Trigonal Co5Pd2Ni from first principles

The starting structure is that of Co (Fm-3m), with 1/4 of the Co replaced by Pd and 1/8 of the Co replaced by Ni in one ordered arrangement.

Method
Structure relaxed by PBEsol in our DFT code. Also run on that structure: MS-B86bl (VASP). Relaxed separately: the machine-learned potential PET-OMat-S and r2SCAN (our DFT code).

Computing times, on virtual CPUs of a shared AMD EPYC server
Method | k-points | One run
PBEsol (our DFT code) | 17×17×17 | 6.2 min on 12 CPUs
r2SCAN (our DFT code) | 17×17×17 | 1.9 min on 16 CPUs
MS-B86bl (VASP) | 17×17×17 | not given
PET-OMat-S | n/a | under 1 s on 1 CPU
PBEsol+DMFT (w2dynamics) | 16×16×16 | not given
One run is the wall time to compute the 8-atom cell from scratch, at fixed geometry with those k-points, plus any analysis of its bands, orbitals and charges, which differs between methods. DMFT's k-points and times are for primitive cells, which can have fewer atoms, and one run covers its bands and all the iterations of its loop.

MS-B86bl is a meta-GGA “made simple”, meant for molecules on metals. The density of states is a broadened average over interpolated bands, and can be 20% or more from the value at the Fermi level itself. Bulk Co5Pd2Ni was computed with parallel spins. At its relaxed geometry under PBEsol, one antiparallel start ends within 15 meV per magnetic atom, so the true order is left open. The k-mesh alone can make changes of about 3% in the density of states, so its trend here is hardly resolved.

Structure
The crystal is trigonal (R3m). Its primitive cell in fractional coordinates:
a, b, c = 2.559, 2.559, 16.494 Å; α, β, γ = 90°, 94.45°, 120°
Co 0.0005 0.0003 0.0008
Co 0.7446 0.3723 0.1168
Co 0.255 0.1275 0.3826
Co 0 0.5 0.5001
Co 0.7452 0.8726 0.6178
Ni 0.2548 0.6274 0.8822
Pd 0.4999 0.75 0.2499
Pd 0.4999 0.2499 0.7498

Stability
At 0 K, PET-OMat-S finds no imaginary vibration at the zone centre. In PBEsol it is unstable against its elements.

Properties
Formation energy (eV/atom): PBEsol gives 0.088, PET-OMat-S gives 0.073, r2SCAN gives 0.071
Bulk modulus (GPa): PET-OMat-S gives 185
Density of states within 0.4 eV of E_F (states/eV per atom): PBEsol gives 1.11, r2SCAN gives 0.95, MS-B86bl gives 0.95

In Quantum ESPRESSO, PBEsol converged to another spin state.